Computed properties of Ag4SnSiS2Te4 (Cm)

This crystal was derived from Ag2SnSTe2 (Cmc21) by replacing 50% of the Sn by Si in an ordered pattern.

How was it computed?
HSE06: hybrid DFT (VASP), gave the structure
r2SCAN: meta-GGA DFT (VASP), relaxed for itself
PET-OMAD-S: machine-learned potential, relaxed for itself

Computing times, on virtual CPUs of a shared Intel Xeon server
Method | k-points | One run
HSE06 (VASP) | 2×2×2 | 6 min on 6 CPUs
r2SCAN (VASP) | 4×4×3 | 6.1 min on 1 CPU
r2SCAN+D3(BJ) (VASP) | 4×4×3 | 8.2 min on 1 CPU
MS-B86bl (VASP) | 4×4×3 | 3.8 min on 2 CPUs
PET-OMAD-S | n/a | under 1 s on 1 CPU
One run is the wall time to compute the 12-atom cell from scratch, at fixed geometry with those k-points, plus any analysis of its bands, orbitals and charges, which differs between methods. Semilocal runs correct the energies, forces and stresses of HSE06 (VASP) for a coarse k-mesh, and a single run's time leaves them out.

Spin-orbit coupling is left out of the properties listed below, though the crystal holds Te. The formation energy's elemental references include the S8 molecule. Optical values are for the mean permittivity over polarisations, from direct transitions, broadened by 0.1 eV or more, and lack excitons, local fields and phonons. They have a k-mesh of their own (6×6×4), which can leave them a few per cent off. For HSE06 they come from its own bands, often on a coarser mesh. The onset of absorption is not the band gap. In tests on known crystals, it was typically 23% too low in PBEsol and 8% too low in r2SCAN, but 9% too high with the hybrid HSE06. In tests on transparent crystals, the index at 589 nm was typically 11% too high in PBEsol and 6% too high in r2SCAN, and 3 or 4% off with the hybrid HSE06. The HSE06 k-mesh is coarse, which can put its gap about 0.1 eV off.

Where are the atoms?
The crystal is monoclinic, Cm (No. 8), with a = 7.467 Å, b = 13.381 Å, c = 6.899 Å, β = 91.7°. Its sites are S 2a (0.648, 0, 0.825), 2a (0.370, 0, 0.378); Ag 4b (0.336, 0.3627, 0.001), 4b (0.168, 0.1493, 0.497); Si 2a (0.643, 0, 0.500); Sn 2a (0.355, 0, 0.999); Te 4b (0.300, 0.3464, 0.396), 4b (0.187, 0.1705, 0.898).

What does the calculation predict?
Property | HSE06 | r2SCAN | PET-OMAD-S
Band gap (eV) | 0.78 | 0.21 | n/a
Formation energy (eV/atom) | −0.231 | −0.191 | −0.107
Volume per atom (Å³) | 28.71 | 28.44 | 27.37
Onset of strong absorption (10 per μm), in eV | 1.56 | 0.99 | n/a
Reflectance at 589 nm (%) | 21.9 | 27.5 | n/a

In HSE06 the valence edge is mainly Te p and Ag d. PBEsol in the program VASP disagrees on the reflectance at 589 nm, giving 34.4%. The hybrid MN12-SX in the program VASP has no result, as it failed a test of convergence.

What is known of its stability?
At 0 K, PET-OMAD-S finds no imaginary vibration in a supercell of 24 atoms. Its HSE06 energy of mixing from Ag2SnSTe2 and Ag2SiSTe2 in the Cmc21 structure is −3 meV/atom.